Relaxed structures: In2GaAl3As6

Biaxial strain was applied to In2GaAl3As6 in the (010) plane. Positive strain is tensile. Indices refer to the conventional cell of the ordered crystal (Cm). The atoms and the rest of the lattice relaxed, so that the only stress is the imposed one.

In2GaAl3As6 (Cm), relaxed in PBE (VASP):
{"group": "Cm", "cell": {"a": 18.11, "b": 4.158, "c": 8.324, "beta": 103.26}, "sites": [["Al", "2a", 0.0858, 0.5, 0.0341], ["Al", "2a", 0.2496, 0, 0.8695], ["Al", "2a", 0.4179, 0.5, 0.7137], ["As", "2a", 0.0008, 0, 0.5143], ["As", "2a", 0.0074, 0, 0.988], ["As", "2a", 0.1549, 0.5, 0.3305], ["As", "2a", 0.1696, 0.5, 0.8315], ["As", "2a", 0.3282, 0, 0.1533], ["As", "2a", 0.3383, 0, 0.6809], ["Ga", "2a", 0.0809, 0.5, 0.55], ["In", "2a", 0.2469, 0, 0.3797], ["In", "2a", 0.4198, 0.5, 0.2044]]}

In2GaAl3As6 (Cm), -1% biaxial strain in the (010) plane, relaxed in PBE (VASP):
{"group": "Cm", "cell": {"a": 17.929, "b": 4.184, "c": 8.241, "beta": 103.26}, "sites": [["Al", "2a", 0.0855, 0.5, 0.0338], ["Al", "2a", 0.2492, 0, 0.869], ["Al", "2a", 0.4175, 0.5, 0.7136], ["As", "2a", 0.0011, 0, 0.5145], ["As", "2a", 0.008, 0, 0.9881], ["As", "2a", 0.1551, 0.5, 0.3308], ["As", "2a", 0.1701, 0.5, 0.8316], ["As", "2a", 0.3285, 0, 0.1535], ["As", "2a", 0.3388, 0, 0.6812], ["Ga", "2a", 0.0804, 0.5, 0.5501], ["In", "2a", 0.2464, 0, 0.3798], ["In", "2a", 0.4194, 0.5, 0.204]]}

In2GaAl3As6 (Cm), +1% biaxial strain in the (010) plane, relaxed in PBE (VASP):
{"group": "Cm", "cell": {"a": 18.291, "b": 4.134, "c": 8.408, "beta": 103.26}, "sites": [["Al", "2a", 0.0818, 0, 0.2861], ["Al", "2a", 0.2501, 0.5, 0.1301], ["Al", "2a", 0.414, 0, 0.9656], ["As", "2a", 0.1622, 0.5, 0.3195], ["As", "2a", 0.1721, 0.5, 0.8469], ["As", "2a", 0.3308, 0, 0.1685], ["As", "2a", 0.3453, 0, 0.6698], ["As", "2a", 0.4932, 0.5, 0.012], ["As", "2a", 0.4994, 0.5, 0.4858], ["Ga", "2a", 0.4187, 0, 0.4502], ["In", "2a", 0.0798, 0, 0.7952], ["In", "2a", 0.2526, 0.5, 0.6204]]}

In2GaAl3As6 (Cm), +2% biaxial strain in the (010) plane, relaxed in PBE (VASP):
{"group": "Cm", "cell": {"a": 18.472, "b": 4.113, "c": 8.491, "beta": 103.26}, "sites": [["Al", "2a", 0.0815, 0, 0.2859], ["Al", "2a", 0.2498, 0.5, 0.1297], ["Al", "2a", 0.4139, 0, 0.9654], ["As", "2a", 0.1625, 0.5, 0.3197], ["As", "2a", 0.1723, 0.5, 0.847], ["As", "2a", 0.3312, 0, 0.1685], ["As", "2a", 0.3454, 0, 0.6701], ["As", "2a", 0.4936, 0.5, 0.012], ["As", "2a", 0.4997, 0.5, 0.4859], ["Ga", "2a", 0.4184, 0, 0.4503], ["In", "2a", 0.0795, 0, 0.7949], ["In", "2a", 0.2522, 0.5, 0.6205]]}

In2GaAl3As6 (Cm), +2% biaxial strain in the (010) plane, other dimensions held, relaxed in PBE (VASP):
{"group": "Cm", "cell": {"a": 18.472, "b": 4.158, "c": 8.491, "beta": 103.26}, "sites": [["Al", "2a", 0.0859, 0.5, 0.0345], ["Al", "2a", 0.2501, 0, 0.8702], ["Al", "2a", 0.4184, 0.5, 0.7141], ["As", "2a", 0.0005, 0, 0.5141], ["As", "2a", 0.0066, 0, 0.9882], ["As", "2a", 0.1549, 0.5, 0.3299], ["As", "2a", 0.1691, 0.5, 0.8317], ["As", "2a", 0.328, 0, 0.1531], ["As", "2a", 0.3377, 0, 0.6804], ["Ga", "2a", 0.0815, 0.5, 0.5496], ["In", "2a", 0.2474, 0, 0.3793], ["In", "2a", 0.42, 0.5, 0.2049]]}
